Crystal record: Zr2GeC (P63/mmc)

This crystal was built from Zr2PbC (P63/mmc) by replacing Pb by Ge.

The DFT code relaxed the cell in r2SCAN, with the DFT code's soft PAW datasets, plane waves to 500 eV, Gaussian smearing of 0.1 eV. A copy was also relaxed with the hybrid HSE06, PBEsol and the machine-learned potential PET-OMat-S.

Computing times, on virtual CPUs of a shared AMD EPYC server
Method | k-points | One run
r2SCAN | 14×14×3 | 54 s on 1 CPU
PBEsol | 14×14×3 | 28 s on 1 CPU
r2SCAN+SOC | 14×14×3 | 79 s on 1 CPU
HSE06 | 11×11×3 | 28 s on 6 CPUs
PET-OMat-S | n/a | under 1 s on 1 CPU
One run is the wall time to compute the 8-atom cell from scratch, at fixed geometry with those k-points, plus any analysis of its bands, orbitals and charges, which differs between methods.

The formation energy's elemental references include diamond-cubic C. HSE06 tends to make a metal's bands too wide and its moments too large, so a GGA is often nearer to measurement. The density of states is a broadened average over interpolated bands, and can be 20% or more from the value at the Fermi level itself.

data_Zr2GeC
_symmetry_space_group_name_H-M 'P63/mmc'
_symmetry_Int_Tables_number 194
_cell_length_a 3.343
_cell_length_b 3.343
_cell_length_c 13.689
_cell_angle_alpha 90
_cell_angle_beta 90
_cell_angle_gamma 120
loop_
_atom_site_label
_atom_site_fract_x
_atom_site_fract_y
_atom_site_fract_z
C1 0 0 0
Zr1 0.6667 0.3333 0.093
Ge1 0.3333 0.6667 0.25

Property | r2SCAN | HSE06 | PBEsol | PET-OMat-S
Formation energy (eV/atom) | −0.937 | −0.948 | −0.910 | −0.865
Volume per atom (Å³) | 16.56 | 16.37 | 16.13 | 16.64
Bulk modulus (GPa) | n/a | n/a | 155 | 136
Density of states at E_F (states/eV per atom) | 0.37 | 0.28 | 0.36 | n/a
Shear modulus (GPa) | n/a | n/a | 93 | 83
Debye temperature from elasticity (K) | n/a | n/a | 481 | 455
Highest phonon at Γ (cm⁻¹) | n/a | 579 | 571 | 548

It has no band gap in r2SCAN, and the states at the Fermi level are mainly Zr d. It has none in HSE06 either.

At 0 K, PBEsol finds no imaginary vibration at the zone centre.